Crystal record: GdTeCl (P4/nmm)

GdTeCl was built from CeTeCl (P4/nmm) by replacing Ce by Gd.

How was it computed?
Structure relaxed by PBEsol in our DFT code. Also run on that structure: PBEsol+SOC (VASP). Relaxed separately: the hybrid HSE06 (our DFT code).

Computing times, on virtual CPUs of a shared AMD EPYC server
Method | k-points | One run
PBEsol (our DFT code) | 9×9×5 | 2 min on 1 CPU
PBEsol+SOC (VASP) | 9×9×5 | not given
r2SCAN (our DFT code) | 9×9×5 | 69 s on 2 CPUs
rMS-RPBEl (VASP) | 9×9×5 | not given
HSE03 (VASP) | 5×5×3 | not given
HSE06 (our DFT code) | 9×9×5 | 2 min on 16 CPUs
One run is the wall time to compute the 6-atom cell from scratch, at fixed geometry with those k-points, plus any analysis of its bands, orbitals and charges, which differs between methods.

PBEsol: Without U the 4f levels lie too near the Fermi level. HSE06: An open 4f shell can settle in one of several states, which need not be the lowest. PBEsol+SOC: Without U the 4f levels lie too near the Fermi level; the spins' axis needn't be the easy one; such a functional's orbital moments tend to be too small, by 30 to 50% in metallic Fe and Co and several times over in CoO; the orbital moments and any gap depend on which of an open shell's states the run finds, which needn't be the lowest. Bulk GdTeCl was computed with parallel spins. At its relaxed geometry under PBEsol, the lower of two antiparallel starts ends within 15 meV per magnetic atom, so the true order is left open.

Where are the atoms?
Tetragonal, P4/nmm (No. 129, origin choice 1), with a = 4.328 Å, c = 7.985 Å
Cl 2a (0, 0, 0)
Te 2c (0, 1/2, 0.367)
Gd 2c (1/2, 0, 0.237)

What does the calculation predict?
Property | PBEsol | HSE06 | PBEsol+SOC
Band gap (eV) | 0.24 | 0.86 | 0.00
Formation energy (eV/atom) | −1.868 | −1.968 | n/a
Spin moment per atom (μB) | 2.33 | 2.33 | 2.31
Volume per atom (Å³) | 24.92 | 25.93 | n/a
Bulk modulus (GPa) | 66 | n/a | n/a
Harmonic-mean electron mass (m_e) | n/a | 0.356 | n/a

The PBEsol gap is so narrow that the bands may be crossed or inverted.

What is known of its stability?
At 0 K, PBEsol finds no imaginary vibration at the zone centre.